Relaxed structures: ZnGeP2

The amount of Rh in ZnGeP2 was varied, by putting it in place of one Zn atom in cells of 40 and 16 atoms. In each cell the atoms and the lattice relaxed.

ZnGeP2 (I-42d), relaxed in SOGGA (VASP):
{"group": "I-42d", "cell": {"a": 5.405, "c": 10.665}, "sites": [["Ge", "4b", 0, 0, 0.5], ["P", "8d", 0.2479, 0.75, 0.625], ["Zn", "4a", 0, 0, 0]]}

ZnGeP2 (I-42d), relaxed in LDA (SIESTA):
{"group": "I-42d", "cell": {"a": 5.403, "c": 10.689}, "sites": [["Ge", "4b", 0, 0, 0.5], ["P", "8d", 0.249, 0.75, 0.125], ["Zn", "4a", 0, 0, 0]]}

Rh substituting for Zn in ZnGeP2 (I-42d), 10% Rh, relaxed in r2SCAN (our DFT code):
{"group": "I-4", "cell": {"a": 12.236, "c": 10.593}, "sites": [["Ge", "2a", 0, 0, 0], ["Ge", "2d", 0, 0.5, 0.75], ["Ge", "8g", 0.0979, 0.8002, 0.2553], ["Ge", "8g", 0.1032, 0.3056, 0.5016], ["P", "8g", 0.0477, 0.6532, 0.1269], ["P", "8g", 0.048, 0.648, 0.624], ["P", "8g", 0.0498, 0.1506, 0.3893], ["P", "8g", 0.0513, 0.1466, 0.8719], ["P", "8g", 0.2482, 0.7501, 0.872], ["Rh", "2b", 0, 0, 0.5], ["Zn", "2c", 0, 0.5, 0.25], ["Zn", "8g", 0.0977, 0.8029, 0.7437], ["Zn", "8g", 0.1014, 0.2975, 0.9983]]}

Rh substituting for Zn in ZnGeP2 (I-42d), 10% Rh, relaxed in PBEsol (our DFT code):
{"group": "I-4", "cell": {"a": 12.182, "c": 10.576}, "sites": [["Ge", "2a", 0, 0, 0], ["Ge", "2d", 0, 0.5, 0.75], ["Ge", "8g", 0.0975, 0.8001, 0.2554], ["Ge", "8g", 0.1033, 0.3057, 0.5015], ["P", "8g", 0.0463, 0.6527, 0.1267], ["P", "8g", 0.0492, 0.6488, 0.624], ["P", "8g", 0.0504, 0.1495, 0.3894], ["P", "8g", 0.051, 0.1474, 0.8718], ["P", "8g", 0.2478, 0.7511, 0.8719], ["Rh", "2b", 0, 0, 0.5], ["Zn", "2c", 0, 0.5, 0.25], ["Zn", "8g", 0.0977, 0.8031, 0.7439], ["Zn", "8g", 0.1017, 0.2973, 0.9981]]}

Rh substituting for Zn in ZnGeP2 (I-42d), 10% Rh, relaxed in SOGGA (VASP):
{"group": "I-4", "cell": {"a": 12.141, "c": 10.524}, "sites": [["Ge", "2a", 0, 0, 0], ["Ge", "2d", 0, 0.5, 0.75], ["Ge", "8g", 0.0974, 0.8002, 0.2558], ["Ge", "8g", 0.1035, 0.3062, 0.5015], ["P", "8g", 0.0461, 0.653, 0.1269], ["P", "8g", 0.049, 0.6486, 0.6239], ["P", "8g", 0.0503, 0.1499, 0.3899], ["P", "8g", 0.051, 0.1471, 0.8715], ["P", "8g", 0.2476, 0.751, 0.8717], ["Rh", "2b", 0, 0, 0.5], ["Zn", "2c", 0, 0.5, 0.25], ["Zn", "8g", 0.0976, 0.8034, 0.7434], ["Zn", "8g", 0.1018, 0.297, 0.9978]]}

Rh substituting for Zn in ZnGeP2 (I-42d), 10% Rh, relaxed in r2SCAN+SOC (our DFT code):
{"group": "I-4", "cell": {"a": 12.235, "c": 10.594}, "sites": [["Ge", "2a", 0, 0, 0], ["Ge", "2d", 0, 0.5, 0.75], ["Ge", "8g", 0.098, 0.8002, 0.2552], ["Ge", "8g", 0.1032, 0.3055, 0.5015], ["P", "8g", 0.0477, 0.6532, 0.1268], ["P", "8g", 0.048, 0.6481, 0.624], ["P", "8g", 0.0498, 0.1506, 0.3892], ["P", "8g", 0.0513, 0.1466, 0.8719], ["P", "8g", 0.2482, 0.7501, 0.8721], ["Rh", "2b", 0, 0, 0.5], ["Zn", "2c", 0, 0.5, 0.25], ["Zn", "8g", 0.0978, 0.8029, 0.7438], ["Zn", "8g", 0.1014, 0.2975, 0.9983]]}

Rh substituting for Zn in ZnGeP2 (I-42d), 10% Rh, relaxed in HSE06 (our DFT code):
{"group": "I-4", "cell": {"a": 12.296, "c": 10.586}, "sites": [["Ge", "2a", 0, 0, 0], ["Ge", "2d", 0, 0.5, 0.75], ["Ge", "8g", 0.0979, 0.8007, 0.2565], ["Ge", "8g", 0.1036, 0.3058, 0.5016], ["P", "8g", 0.0465, 0.6472, 0.6238], ["P", "8g", 0.0487, 0.1515, 0.3915], ["P", "8g", 0.0491, 0.6542, 0.1275], ["P", "8g", 0.0518, 0.1453, 0.8715], ["P", "8g", 0.2485, 0.7491, 0.8719], ["Rh", "2b", 0, 0, 0.5], ["Zn", "2c", 0, 0.5, 0.25], ["Zn", "8g", 0.0977, 0.8034, 0.7424], ["Zn", "8g", 0.1013, 0.2975, 0.9983]]}

Rh substituting for Zn in ZnGeP2 (I-42d), 10% Rh, relaxed in LDA (SIESTA):
{"group": "I-4", "cell": {"a": 12.137, "c": 10.556}, "sites": [["Ge", "2a", 0, 0, 0], ["Ge", "2d", 0, 0.5, 0.75], ["Ge", "8g", 0.0973, 0.8002, 0.2555], ["Ge", "8g", 0.1032, 0.306, 0.5013], ["P", "8g", 0.0451, 0.6523, 0.1268], ["P", "8g", 0.0503, 0.6493, 0.624], ["P", "8g", 0.0504, 0.1484, 0.8717], ["P", "8g", 0.0513, 0.149, 0.3889], ["P", "8g", 0.2474, 0.752, 0.872], ["Rh", "2b", 0, 0, 0.5], ["Zn", "2c", 0, 0.5, 0.25], ["Zn", "8g", 0.0979, 0.8029, 0.744], ["Zn", "8g", 0.1017, 0.2972, 0.998]]}

Rh substituting for Zn in ZnGeP2 (I-42d), 25% Rh, relaxed in r2SCAN (our DFT code):
16
Lattice="-2.7509 2.7546 -5.2411 2.7509 -2.7546 -5.2411 -5.4712 -5.4786 0" pbc="T T T"
Rh -5.479 -2.732 -7.798
Ge -2.743 0.008 -7.836
P -4.101 -4.115 -6.644
P -1.347 -1.365 -6.538
Ge -5.427 -5.482 -5.241
Ge -0.029 -5.49 -5.241
Zn -2.75 -2.751 -5.243
P -6.812 -4.11 -3.965
P -4.146 -1.353 -3.965
P -4.033 -6.817 -3.828
P -1.423 -4.156 -3.828
Ge -5.479 -2.732 -2.659
Zn -2.743 0.008 -2.646
P -4.106 -4.103 -1.403
P -1.389 -1.375 -1.296
Zn -5.457 -5.466 -0.002

Rh substituting for Zn in ZnGeP2 (I-42d), 25% Rh, relaxed in PBEsol (our DFT code):
16
Lattice="-2.7014 2.7077 -5.325 2.7014 -2.7077 -5.325 -5.4262 -5.4387 0" pbc="T T T"
Rh -5.42 -2.725 -7.964
P -4.083 -4.035 -6.716
P -1.338 -1.355 -6.645
Ge -5.381 -5.436 -5.329
Ge -0.057 -5.43 -5.329
Zn -8.115 -2.742 -5.331
Zn -2.726 -2.708 -5.331
P -6.757 -4.098 -4.007
P -4.083 -1.352 -4.007
P -3.992 -6.756 -3.916
P -1.446 -4.11 -3.916
Ge -5.42 -2.725 -2.688
Ge -0.006 -2.714 -2.663
Zn -2.707 -0.006 -2.673
P -4.056 -4.123 -1.391
P -1.375 -1.364 -1.32

Rh substituting for Zn in ZnGeP2 (I-42d), 25% Rh, relaxed in SOGGA (VASP):
16
Lattice="-2.721 2.7265 -5.2243 2.721 -2.7265 -5.2243 -5.4206 -5.4315 0" pbc="T T T"
Rh -5.426 -2.71 -7.773
Ge -2.716 0.005 -7.819
P -4.064 -4.062 -6.614
P -1.332 -1.361 -6.519
Ge -5.368 -5.438 -5.223
Ge -0.042 -5.436 -5.223
Zn -8.129 -2.7 -5.227
Zn -2.723 -2.721 -5.227
P -6.757 -4.08 -3.951
P -4.095 -1.341 -3.951
P -3.979 -6.759 -3.821
P -1.431 -4.115 -3.821
Ge -5.426 -2.71 -2.648
Zn -2.716 0.005 -2.637
P -4.066 -4.085 -1.39
P -1.378 -1.355 -1.295

Rh substituting for Zn in ZnGeP2 (I-42d), 25% Rh, relaxed in r2SCAN+SOC (our DFT code):
16
Lattice="-2.7506 2.7543 -5.2416 2.7506 -2.7543 -5.2416 -5.4707 -5.478 0" pbc="T T T"
Rh -5.478 -2.731 -7.798
Ge -2.743 0.008 -7.837
P -4.101 -4.115 -6.645
P -1.347 -1.364 -6.538
Ge -5.427 -5.482 -5.242
Ge -0.029 -5.49 -5.242
Zn -2.749 -2.751 -5.244
P -6.812 -4.109 -3.966
P -4.145 -1.353 -3.966
P -4.033 -6.816 -3.828
P -1.422 -4.155 -3.828
Ge -5.478 -2.731 -2.66
Zn -2.743 0.008 -2.646
P -4.105 -4.102 -1.403
P -1.389 -1.375 -1.297
Zn -5.457 -5.466 -0.002

Rh substituting for Zn in ZnGeP2 (I-42d), 25% Rh, relaxed in LDA (SIESTA):
16
Lattice="-2.6923 2.7011 -5.3122 2.6923 -2.7011 -5.3122 -5.406 -5.4235 0" pbc="T T T"
Rh -5.401 -2.717 -7.944
P -4.064 -4.016 -6.694
P -1.333 -1.364 -6.63
Ge -5.358 -5.422 -5.315
Ge -0.059 -5.415 -5.315
Zn -2.716 -2.699 -5.318
Zn -2.68 2.688 -5.318
P -4.056 -1.347 -3.996
P -1.339 1.337 -3.996
P -3.966 -6.744 -3.914
P -1.451 -4.092 -3.914
Ge -5.401 -2.717 -2.678
Ge -0.005 -2.706 -2.662
Zn -2.698 -0.005 -2.666
P -4.045 -4.119 -1.382
P -1.37 -1.348 -1.318
